Relaxed structures: HfSTe

Biaxial strain was applied to a sheet of HfSTe in its plane. Positive strain is tensile. Only the atoms relaxed in the strained cells.

A sheet of HfSTe, relaxed in LDA (GPAW):
3
Lattice="3.6892 0 0 -1.8446 3.195 0 0 0 16.2338" pbc="T T F"
S 0 0 6.521
Hf 0 2.13 7.818
Te 1.845 1.065 9.718

A sheet of HfSTe, relaxed in MS2 (GPAW):
3
Lattice="3.7546 0 0 -1.8773 3.2516 0 0 0 16.2338" pbc="T T F"
S 0 0 6.518
Hf 0 2.168 7.824
Te 1.877 1.084 9.715

A sheet of HfSTe, +0.5% biaxial strain in its plane, relaxed in LDA (GPAW):
3
Lattice="3.7078 0 0 -1.8539 3.2111 0 0 0 16.2338" pbc="T T F"
S 0 0 6.531
Hf 0 2.141 7.818
Te 1.854 1.07 9.708

A sheet of HfSTe, +0.5% biaxial strain in its plane, relaxed in MS2 (GPAW):
3
Lattice="3.7734 0 0 -1.8867 3.2679 0 0 0 16.2338" pbc="T T F"
S 0 0 6.527
Hf 0 2.179 7.823
Te 1.887 1.089 9.707

A sheet of HfSTe, +1% biaxial strain in its plane, relaxed in LDA (GPAW):
3
Lattice="3.7263 0 0 -1.8631 3.227 0 0 0 16.2338" pbc="T T F"
S 0 0 6.541
Hf 0 2.151 7.817
Te 1.863 1.076 9.699

A sheet of HfSTe, +1% biaxial strain in its plane, relaxed in MS2 (GPAW):
3
Lattice="3.7922 0 0 -1.8961 3.2841 0 0 0 16.2338" pbc="T T F"
S 0 0 6.537
Hf 0 2.189 7.822
Te 1.896 1.095 9.698

A sheet of HfSTe, +2% biaxial strain in its plane, relaxed in PBE (VASP):
3
Lattice="3.8748 0 0 -1.9374 3.3557 0 0 0 16.2338" pbc="T T F"
S 0 0 6.562
Hf 0 2.237 7.812
Te 1.937 1.119 9.683

A sheet of HfSTe, +2% biaxial strain in its plane, relaxed in LDA (GPAW):
3
Lattice="3.7632 0 0 -1.8816 3.259 0 0 0 16.2338" pbc="T T F"
S 0 0 6.561
Hf 0 2.173 7.816
Te 1.882 1.086 9.68

A sheet of HfSTe, +2% biaxial strain in its plane, relaxed in MS2 (GPAW):
3
Lattice="3.8297 0 0 -1.9149 3.3166 0 0 0 16.2338" pbc="T T F"
S 0 0 6.555
Hf 0 2.211 7.821
Te 1.915 1.106 9.68
